Relaxed structures: Ni2SiO4

In Ni2SiO4, one O atom in 16 was replaced by F or Cl. All runs used one cell of 28 atoms, in which the atoms and the lattice relaxed.

Ni2SiO4 (Fd-3m), spin-polarized, relaxed in r2SCAN+rVV10:
{"group": "Fd-3m", "origin": 2, "cell": {"a": 8.022}, "sites": [["Ni", "16d", 0, 0, 0.5], ["O", "32e", 0.006, 0.006, 0.244], ["Si", "8a", 0.125, 0.125, 0.125]]}

F substituting for O in Ni2SiO4 (Fd-3m), 1 in 16, spin-polarized, relaxed in r2SCAN:
28
Lattice="-0.1522 -4.1078 -4.1078 0 -3.9843 3.9843 -8.112 -0.1518 -0.1518" pbc="T T T"
Si -8.057 -4.071 -4.071
O -7.202 -5.134 -3.183
Ni -3.177 -3.203 -3.203
O -5.257 -3.117 -3.117
O -1.078 -3.092 -3.092
Si -6.197 -2.142 -2.142
O -1.218 -5.25 -1.265
O -7.202 -7.167 -1.15
Ni -7.21 -5.145 -1.16
O -7.19 -3.092 -1.207
O -5.256 -1.184 -1.184
Ni -3.128 -1.206 -1.206
O -5.136 -5.113 -1.129
O -3.223 -3.223 -1.139
Ni -1.206 -3.125 -1.111
F -0.685 -0.747 -0.747
Si -4.183 -4.157 -0.172
O -3.223 -5.123 0.761
O -5.087 -3.175 0.809
O -7.19 -5.191 0.892
Ni -1.206 -5.095 0.859
Ni -7.16 -3.131 0.853
O -1.096 -3.049 0.936
O -2.975 -1.152 0.896
Ni -5.029 -1.102 0.895
Si -2.029 -2.081 1.904
O -2.975 -3.088 2.832
Ni -5.029 -3.089 2.882

F substituting for O in Ni2SiO4 (Fd-3m), 1 in 16, spin-polarized, relaxed in PBEsol:
28
Lattice="-0.1536 -4.1006 -4.1006 0 -3.966 3.966 -8.0832 -0.1535 -0.1535" pbc="T T T"
Si -8.035 -4.062 -4.062
O -7.174 -5.136 -3.174
Ni -3.165 -3.199 -3.199
O -5.235 -3.12 -3.12
O -1.088 -3.072 -3.072
Si -6.177 -2.141 -2.141
O -1.22 -5.242 -1.276
O -7.174 -7.14 -1.17
Ni -7.18 -5.128 -1.162
O -7.175 -3.095 -1.2
O -5.233 -1.18 -1.18
Ni -3.126 -1.197 -1.197
O -5.117 -5.102 -1.136
O -3.193 -3.199 -1.147
Ni -1.187 -3.131 -1.104
F -0.703 -0.748 -0.748
Si -4.16 -4.141 -0.175
O -3.193 -5.113 0.767
Ni -1.187 -5.07 0.835
O -5.073 -3.157 0.809
Ni -7.134 -3.118 0.848
O -7.175 -5.166 0.871
O -1.088 -3.052 0.914
Ni -5.011 -1.097 0.891
O -2.979 -1.144 0.874
Si -2.03 -2.08 1.886
O -2.979 -3.092 2.822
Ni -5.011 -3.075 2.869

F substituting for O in Ni2SiO4 (Fd-3m), 1 in 16, spin-polarized, relaxed in r2SCAN+rVV10:
28
Lattice="-0.1505 -4.0961 -4.0961 0 -3.9742 3.9742 -8.0901 -0.1501 -0.1501" pbc="T T T"
Si -8.034 -4.059 -4.059
O -7.181 -5.123 -3.172
Ni -3.167 -3.193 -3.193
O -5.241 -3.109 -3.109
O -1.077 -3.085 -3.085
Si -6.179 -2.134 -2.134
O -1.209 -5.231 -1.257
Ni -7.191 -5.13 -1.156
O -7.172 -3.084 -1.201
O -5.238 -1.178 -1.178
Ni -3.115 -1.202 -1.202
O -7.181 -7.147 -1.149
O -5.124 -5.1 -1.126
O -3.213 -3.213 -1.136
Ni -1.202 -3.113 -1.107
F -0.683 -0.749 -0.749
Si -4.172 -4.144 -0.17
O -3.213 -5.111 0.761
O -5.075 -3.164 0.81
O -7.172 -5.176 0.89
Ni -1.202 -5.081 0.861
Ni -7.14 -3.121 0.853
O -1.092 -3.041 0.933
Ni -5.015 -1.098 0.894
O -2.967 -1.147 0.893
Si -2.022 -2.073 1.901
O -2.967 -3.081 2.827
Ni -5.015 -3.08 2.876

Cl substituting for O in Ni2SiO4 (Fd-3m), 1 in 16, spin-polarized, relaxed in r2SCAN:
28
Lattice="-0.0929 -4.1203 -4.1203 0 -4.0443 4.0443 -8.2011 -0.0927 -0.0927" pbc="T T T"
Si -8.037 -3.98 -3.98
Ni -5.183 -5.193 -3.144
O -7.227 -5.11 -3.149
O -5.249 -3.09 -3.09
Ni -3.168 -3.145 -3.145
O -1.008 -3.097 -3.097
Si -6.195 -2.117 -2.117
O -1.181 -5.287 -1.242
O -7.153 -3.096 -1.171
O -7.227 -7.193 -1.066
Ni -5.183 -7.188 -1.149
Ni -7.189 -5.145 -1.1
O -5.13 -5.106 -1.061
Ni -1.129 -3.255 -1.069
O -3.219 -3.191 -1.062
O -5.289 -1.14 -1.14
Ni -3.273 -1.116 -1.116
Cl -0.982 -0.98 -0.98
Si -4.182 -4.142 -0.098
Ni -1.129 -5.114 0.79
O -7.153 -5.215 0.948
O -3.219 -5.106 0.853
O -5.113 -3.164 0.88
Ni -7.198 -3.129 0.916
O -1.108 -3.046 0.998
O -3.05 -1.116 1.006
Si -2.086 -2.093 1.952
O -3.05 -3.038 2.928

Cl substituting for O in Ni2SiO4 (Fd-3m), 1 in 16, spin-polarized, relaxed in PBEsol:
28
Lattice="-0.0846 -4.1044 -4.1044 0 -4.0324 4.0324 -8.1611 -0.0845 -0.0845" pbc="T T T"
Si -7.984 -3.954 -3.954
Ni -5.151 -5.17 -3.126
O -7.181 -5.104 -3.125
O -5.218 -3.084 -3.084
Ni -3.148 -3.129 -3.129
O -1.011 -3.081 -3.081
Si -6.165 -2.107 -2.107
O -1.165 -5.248 -1.216
O -7.129 -3.087 -1.154
O -7.181 -7.157 -1.072
Ni -5.151 -7.158 -1.137
Ni -7.15 -5.122 -1.09
O -5.103 -5.089 -1.057
O -3.182 -3.165 -1.058
Ni -1.114 -3.24 -1.063
O -5.25 -1.127 -1.127
Ni -3.255 -1.103 -1.103
Cl -0.995 -0.993 -0.993
Si -4.153 -4.122 -0.089
Ni -1.114 -5.095 0.793
O -7.129 -5.187 0.945
O -3.182 -5.091 0.867
Ni -7.158 -3.113 0.919
O -5.092 -3.144 0.889
O -1.088 -3.033 0.999
O -3.04 -1.099 1.002
Si -2.078 -2.08 1.952
O -3.04 -3.031 2.933

Cl substituting for O in Ni2SiO4 (Fd-3m), 1 in 16, spin-polarized, relaxed in r2SCAN+rVV10:
28
Lattice="-0.0922 -4.11 -4.11 0 -4.0335 4.0335 -8.1757 -0.092 -0.092" pbc="T T T"
Si -8.013 -3.97 -3.97
Ni -5.167 -5.179 -3.136
O -7.204 -5.101 -3.14
O -5.232 -3.084 -3.084
Ni -3.156 -3.137 -3.137
O -1.009 -3.089 -3.089
Si -6.177 -2.111 -2.111
O -1.172 -5.273 -1.239
O -7.134 -3.089 -1.167
O -7.204 -7.173 -1.067
Ni -5.167 -7.169 -1.146
Ni -7.17 -5.132 -1.099
O -5.116 -5.094 -1.06
O -3.207 -3.181 -1.06
Ni -1.123 -3.245 -1.066
O -5.273 -1.134 -1.134
Ni -3.261 -1.113 -1.113
Cl -0.979 -0.978 -0.978
Si -4.169 -4.131 -0.097
Ni -1.123 -5.1 0.788
O -7.134 -5.2 0.944
O -3.207 -5.094 0.852
O -5.099 -3.154 0.879
Ni -7.176 -3.119 0.914
O -1.101 -3.039 0.994
O -3.04 -1.111 1.002
Si -2.078 -2.087 1.946
O -3.04 -3.031 2.922
